Relaxed structures: In6P5Sb

In In6P5Sb, one In atom in 12 (site 6 of 6) was replaced by Zn, Hg or Pb. All runs used one cell of 24 atoms, in which the atoms and the lattice relaxed.

In6P5Sb (Pm), relaxed in PBE (VASP):
{"group": "Pm", "cell": {"a": 7.448, "b": 4.286, "c": 10.523, "beta": 90.05}, "sites": [["In", "1a", 0.3367, 0, 0.3278], ["In", "1a", 0.649, 0, 0.6613], ["In", "1a", 0.9995, 0, 0.0202], ["In", "1b", 0.1871, 0.5, 0.6515], ["In", "1b", 0.4994, 0.5, 0.9991], ["In", "1b", 0.8302, 0.5, 0.3391], ["P", "1a", 0.3373, 0, 0.0826], ["P", "1a", 0.6625, 0, 0.4165], ["P", "1b", 0.1701, 0.5, 0.4067], ["P", "1b", 0.5009, 0.5, 0.7499], ["P", "1b", 0.828, 0.5, 0.0926], ["Sb", "1a", 0.9994, 0, 0.7527]]}

Zn substituting for In (site 6 of 6) in In6P5Sb (Pm), 1 in 12, relaxed in PBE (VASP):
24
Lattice="0 -8.3949 0 7.4132 -4.1975 0.0282 0.0399 4.1975 10.5208" pbc="T T T"
In 3.735 -10.458 0.042
In 3.735 -6.332 0.042
In 7.36 -8.395 0.303
In 0 0 0.256
P 4.914 -4.197 0.906
P 4.904 -8.395 1.047
P 1.29 -6.288 0.994
P 1.29 -2.107 0.994
Zn 4.916 -8.395 3.465
In 4.956 -4.197 3.49
In 1.262 -6.332 3.599
In 1.262 -2.063 3.599
P 6.125 -6.397 4.226
P 6.125 -1.998 4.226
P 2.64 0 4.34
P 2.52 -4.197 4.384
In 6.01 -6.294 6.753
In 6.01 -2.1 6.753
In 2.645 -4.197 6.934
In 2.644 0 6.89
P 3.738 -6.3 7.927
Sb 0.038 -4.197 7.95
P 3.738 -2.095 7.927
Sb 0.044 0 7.95

Hg substituting for In (site 6 of 6) in In6P5Sb (Pm), 1 in 12, relaxed in PBE (VASP):
24
Lattice="0 -8.4565 0 7.4667 -4.2282 0.0294 0.0416 4.2282 10.5796" pbc="T T T"
In 7.448 -8.456 0.293
In 7.466 -4.228 0.281
P 4.947 -8.456 0.892
P 4.949 -4.228 0.911
P 1.299 -6.34 1.005
P 1.299 -2.117 1.005
Hg 4.951 -8.456 3.465
In 4.982 -4.228 3.506
In 1.274 -6.369 3.616
In 1.274 -2.087 3.616
P 6.22 -6.352 4.318
P 6.22 -2.104 4.318
P 2.538 -4.228 4.407
P 2.551 0 4.409
In 6.068 -6.325 6.845
In 6.068 -2.132 6.845
In 2.654 0 6.946
In 2.653 -4.228 6.973
P 3.758 -6.348 7.947
P 3.758 -2.108 7.947
Sb 0.04 -4.228 7.993
Sb 0.063 0 8.013
In 3.79 -6.328 10.588
In 3.79 -2.128 10.588

Pb substituting for In (site 6 of 6) in In6P5Sb (Pm), 1 in 12, relaxed in PBE (VASP):
24
Lattice="0 -8.6638 0 7.4844 -4.3319 0.0076 0.0107 4.3319 10.562" pbc="T T T"
In 0.026 -4.332 0.221
In 7.48 -4.332 0.208
P 4.957 -8.664 0.765
P 4.949 -4.332 0.862
P 1.279 -6.508 0.98
P 1.279 -2.156 0.98
Pb 5.03 -8.664 3.49
In 4.939 -4.332 3.45
In 1.281 -6.511 3.579
In 1.281 -2.152 3.579
P 6.263 -6.369 4.356
P 2.507 -4.332 4.39
P 6.263 -2.295 4.356
P 2.473 0 4.428
In 6.103 -6.473 6.934
In 6.103 -2.191 6.934
In 2.627 -4.332 6.978
In 2.638 0 6.994
Sb 7.484 -8.664 7.941
P 3.731 -6.495 7.903
P 3.731 -2.169 7.903
Sb 0.029 0 7.977
In 3.74 -2.156 10.533
In 3.74 2.156 10.533
